Computed properties of Cu2PBr (P-6m2)

The starting structure is that of CuSe (P6_3/mmc), with Se replaced by equal parts of P and Br in one ordered arrangement.

How was it computed?
We optimised the atoms and lattice with plane-wave PBE+D3(BJ) in GPAW, keeping the symmetry.

Computing times, on virtual CPUs of a shared server
Method | k-points | One run
PBE+D3(BJ) (GPAW) | 9×9×2 | 1.9 min on 4 CPUs
r2SCAN+rVV10 (VASP) | 9×9×2 | not given
One run is the wall time to compute the 12-atom cell from scratch, at fixed geometry with those k-points, plus any analysis of its bands, orbitals and charges, which differs between methods.

A machine-learned potential finds that this structure, once disturbed, distorts and gains at least 198 meV per atom. The density of states is a broadened average over interpolated bands, and can be 20% or more from the value at the Fermi level itself. The formation energy's elemental references include the Br2 molecule and orthorhombic P.

Where are the atoms?
The crystal is hexagonal (P-6m2). Its primitive cell in POSCAR format:
Cu2PBr
1.0
3.9341 0 0
-1.967 3.407 0
0 0 18.0317
P Cu Br
3 6 3
Direct
0.6667 0.3333 0.5
0 0 0.3593
0 0 0.6407
0.6667 0.3333 0
0.3333 0.6667 0.5
0.6667 0.3333 0.3716
0.3333 0.6667 0.8523
0.3333 0.6667 0.1477
0.6667 0.3333 0.6284
0.3333 0.6667 0
0 0 0.815
0 0 0.185

What does the calculation predict?
Formation energy (eV/atom): PBE+D3(BJ) gives 0.179
Volume per atom (Å³): PBE+D3(BJ) gives 20.14
Density of states within 0.4 eV of E_F (states/eV per atom): PBE+D3(BJ) gives 0.36

It has no band gap in PBE+D3(BJ), and the states at the Fermi level are mainly P p and Cu d.

What is known of its stability?
In PBE+D3(BJ) it is unstable against its elements.